Relaxed structures: KYTe2

Films of KYTe2 with (10-10) faces were cut to different thicknesses. Each has the bulk's composition, and bare surfaces. The in-plane lattice was held at the bulk's, and all atoms relaxed.

KYTe2 (R-3m), relaxed in r2SCAN+SOC:
{"group": "R-3m", "cell": {"a": 4.492, "c": 24.512}, "sites": [["K", "3a", 0, 0, 0], ["Te", "6c", 0, 0, 0.2366], ["Y", "3b", 0, 0, 0.5]]}

The (10-10) surface of KYTe2 (R-3m), 5.1 Å film, relaxed in r2SCAN:
16
Lattice="4.4923 0 0 0 24.5143 0 0 0 16.8262" pbc="T T F"
K 2.246 23.745 5.827
Te 2.246 20.424 5.957
Te 0 4.413 6.596
K 2.246 16.589 6.565
Te 0 13.895 7.352
Y 2.246 5.841 7.988
Y 0 20.453 8.022
Te 0 23.995 8.355
Te 2.246 8.69 8.472
Y 0 2.33 8.838
Y 2.246 12.233 8.804
Te 2.246 18.791 9.474
Te 2.246 3.758 10.23
K 0 16.097 10.261
Te 0 12.262 10.87
K 0 8.941 11

The (10-10) surface of KYTe2 (R-3m), 5.1 Å film, relaxed in PBEsol:
16
Lattice="4.4188 0 0 0 24.3103 0 0 0 16.8262" pbc="T T F"
K 2.209 23.55 5.867
Te 2.209 20.274 5.998
Te 0 4.368 6.612
K 2.209 16.463 6.607
Te 0 13.785 7.367
Y 2.209 5.799 8.001
Y 0 20.315 8.051
Te 2.209 8.639 8.446
Te 0 23.775 8.38
Y 0 2.305 8.825
Y 2.209 12.099 8.775
Te 2.209 18.629 9.46
Te 2.209 3.736 10.214
K 0 15.951 10.219
Te 0 12.14 10.828
K 0 8.864 10.96

The (10-10) surface of KYTe2 (R-3m), 7.7 Å film, relaxed in r2SCAN:
24
Lattice="4.4923 0 0 0 24.5143 0 0 0 19.3769" pbc="T T F"
Te 0 2.115 5.19
Te 2.246 20.222 6.112
Y 2.246 3.377 6.484
K 2.246 23.652 6.989
Te 2.246 11.588 7.164
K 0 8.992 7.371
K 2.246 15.312 7.732
Te 2.246 6.058 7.946
Y 0 19.916 8.023
Te 2.246 2.171 9.175
Y 0 4.383 9.455
Te 0 22.472 9.621
Te 2.246 18.385 9.756
Y 2.246 11.96 9.922
Te 0 14.172 10.202
Te 0 10.285 11.431
Y 2.246 20.941 11.354
K 0 1.031 11.644
K 2.246 7.351 12.006
Te 0 4.755 12.213
K 0 17.205 12.388
Y 0 12.966 12.893
Te 0 20.636 13.265
Te 2.246 14.228 14.187

The (10-10) surface of KYTe2 (R-3m), 7.7 Å film, relaxed in PBEsol:
24
Lattice="4.4188 0 0 0 24.3103 0 0 0 19.3769" pbc="T T F"
Te 0 2.054 5.259
Te 2.209 20.05 6.15
Y 2.209 3.351 6.534
K 2.209 23.444 7.007
Te 2.209 11.543 7.199
K 0 8.962 7.484
K 2.209 15.205 7.76
Te 2.209 6.009 7.99
Y 0 19.754 8.059
Te 2.209 2.114 9.176
Y 0 4.308 9.432
Te 0 22.296 9.623
Te 2.209 18.221 9.753
Y 2.209 11.899 9.945
Te 0 14.093 10.201
Y 2.209 20.763 11.318
Te 0 10.198 11.387
K 0 1.001 11.617
K 2.209 7.245 11.893
Te 0 4.664 12.178
K 0 17.073 12.369
Y 0 12.856 12.843
Te 0 20.468 13.227
Te 2.209 14.153 14.118

The (10-10) surface of KYTe2 (R-3m), 10.2 Å film, relaxed in r2SCAN:
32
Lattice="4.4923 0 0 0 24.5143 0 0 0 21.9277" pbc="T T F"
K 2.246 13.688 5.221
Te 2.246 10.568 6.306
Te 2.246 21.778 6.51
Y 2.246 4.015 6.734
Te 0 2.322 7.437
K 0 8.479 7.611
Te 0 14.018 7.676
Y 0 20.588 8.041
K 2.246 24.313 8.747
Te 2.246 5.867 8.897
Y 2.246 12.268 8.914
Te 2.246 18.721 9.247
K 0 16.149 10.217
Y 0 4.106 10.286
Te 0 10.577 10.307
Te 0 22.264 10.629
Te 2.246 2.251 11.299
Te 2.246 13.937 11.621
Y 2.246 20.408 11.642
K 2.246 8.365 11.711
Te 0 5.794 12.681
Y 0 12.246 13.014
Te 0 18.647 13.031
K 0 0.202 13.181
Y 2.246 3.926 13.887
Te 2.246 10.496 14.251
K 2.246 16.035 14.317
Te 2.246 22.193 14.491
Y 0 20.5 15.193
Te 0 2.736 15.417
Te 0 13.947 15.621
K 0 10.827 16.707

The (10-10) surface of KYTe2 (R-3m), 10.2 Å film, relaxed in PBEsol:
32
Lattice="4.4188 0 0 0 24.3103 0 0 0 21.9277" pbc="T T F"
K 2.209 13.588 5.3
Te 2.209 10.511 6.381
Te 2.209 21.596 6.565
Y 2.209 4.005 6.81
Te 0 2.311 7.519
K 0 8.397 7.641
Te 0 13.888 7.733
Y 0 20.427 8.108
K 2.209 24.111 8.769
Te 2.209 5.839 8.959
Y 2.209 12.163 8.964
Te 2.209 18.567 9.278
K 0 16.037 10.218
Y 0 4.056 10.278
Te 0 10.477 10.321
Te 0 22.102 10.646
Te 2.209 2.208 11.281
Te 2.209 13.834 11.607
Y 2.209 20.254 11.65
K 2.209 8.273 11.71
Te 0 5.743 12.65
Y 0 12.148 12.964
Te 0 18.471 12.969
K 0 0.2 13.159
Y 2.209 3.883 13.82
Te 2.209 10.422 14.195
K 2.209 15.913 14.287
Te 2.209 21.999 14.408
Y 0 20.305 15.117
Te 0 2.714 15.362
Te 0 13.799 15.546
K 0 10.722 16.628

The (10-10) surface of KYTe2 (R-3m), 12.8 Å film, relaxed in r2SCAN:
40
Lattice="4.4923 0 0 0 24.5143 0 0 0 24.4785" pbc="T T F"
Te 2.246 21.516 6.11
Te 2.246 10.759 6.32
K 2.246 16.1 6.442
Y 2.246 4.033 6.948
K 0 8.577 7.533
Te 0 2.353 7.698
Te 0 14.039 7.77
Y 0 20.443 7.76
K 2.246 24.044 8.386
Y 2.246 12.305 8.894
Te 2.246 18.58 8.945
Te 2.246 5.929 9.089
Te 0 22.16 10.224
K 0 16.302 10.346
Y 0 4.127 10.433
Te 0 10.586 10.356
Te 2.246 2.335 11.526
Y 2.246 20.353 11.567
K 2.246 8.395 11.664
Te 2.246 13.956 11.651
Te 0 18.729 12.827
K 0 24.291 12.815
Y 0 12.333 12.911
Te 0 5.837 12.953
Y 2.246 4.044 14.045
K 2.246 16.384 14.132
Te 2.246 22.1 14.123
Te 2.246 10.525 14.255
Te 0 2.242 15.39
Te 0 14.106 15.534
Y 0 20.38 15.585
K 0 8.641 16.092
Y 2.246 12.243 16.718
Te 2.246 18.647 16.708
Te 2.246 5.818 16.78
K 2.246 24.108 16.946
Y 0 4.138 17.531
K 0 16.586 18.036
Te 0 21.927 18.158
Te 0 11.17 18.369

The (10-10) surface of KYTe2 (R-3m), 12.8 Å film, relaxed in PBEsol:
40
Lattice="4.4188 0 0 0 24.3103 0 0 0 24.4785" pbc="T T F"
Te 2.209 21.131 6.032
Te 2.209 10.714 6.529
K 2.209 15.815 6.529
Y 2.209 4.007 7.238
Y 0 20.133 7.714
Te 0 2.279 7.83
K 0 8.514 7.763
Te 0 13.785 7.886
K 2.209 23.741 8.18
Te 2.209 18.311 8.93
Y 2.209 12.145 9.133
Te 2.209 5.991 9.248
Te 0 21.914 10.091
K 0 16.106 10.363
Y 0 4.124 10.502
Te 0 10.476 10.563
Y 2.209 20.157 11.436
Te 2.209 2.291 11.478
Te 2.209 13.857 11.752
K 2.209 8.284 11.882
K 0 24.13 12.597
Te 0 18.557 12.727
Te 0 5.812 13
Y 0 12.256 13.043
Te 2.209 21.938 13.916
Y 2.209 3.979 13.976
K 2.209 16.308 14.115
Te 2.209 10.5 14.387
Te 0 2.112 15.231
Y 0 20.268 15.345
Te 0 14.103 15.548
K 0 8.673 16.298
Te 2.209 5.824 16.648
Te 2.209 18.628 16.593
K 2.209 23.9 16.715
Y 2.209 12.281 16.764
Y 0 4.097 17.241
K 0 16.599 17.95
Te 0 21.7 17.95
Te 0 11.282 18.447

The (10-10) surface of KYTe2 (R-3m), 12.8 Å film, relaxed in r2SCAN+SOC:
40
Lattice="4.4924 0 0 0 24.5158 0 0 0 24.4785" pbc="T T F"
Te 2.246 21.515 6.111
Te 2.246 10.784 6.333
K 2.246 16.093 6.446
Y 2.246 4.039 6.947
K 0 8.577 7.532
Te 0 2.359 7.704
Te 0 14.024 7.771
Y 0 20.443 7.759
K 2.246 24.062 8.383
Y 2.246 12.305 8.921
Te 2.246 18.575 8.942
Te 2.246 5.941 9.09
Te 0 22.16 10.221
K 0 16.298 10.343
Y 0 4.134 10.431
Te 0 10.582 10.365
Te 2.246 2.335 11.521
Y 2.246 20.356 11.558
K 2.246 8.376 11.675
Te 2.246 13.961 11.659
Te 0 18.726 12.82
K 0 24.312 12.803
Y 0 12.332 12.921
Te 0 5.837 12.958
Y 2.246 4.038 14.047
K 2.246 16.389 14.136
Te 2.246 22.106 14.113
Te 2.246 10.528 14.257
Te 0 2.231 15.388
Te 0 14.112 15.536
Y 0 20.383 15.557
K 0 8.626 16.096
Y 2.246 12.245 16.72
Te 2.246 18.663 16.707
Te 2.246 5.813 16.775
K 2.246 24.11 16.947
Y 0 4.133 17.531
K 0 16.595 18.032
Te 0 21.903 18.145
Te 0 11.173 18.368
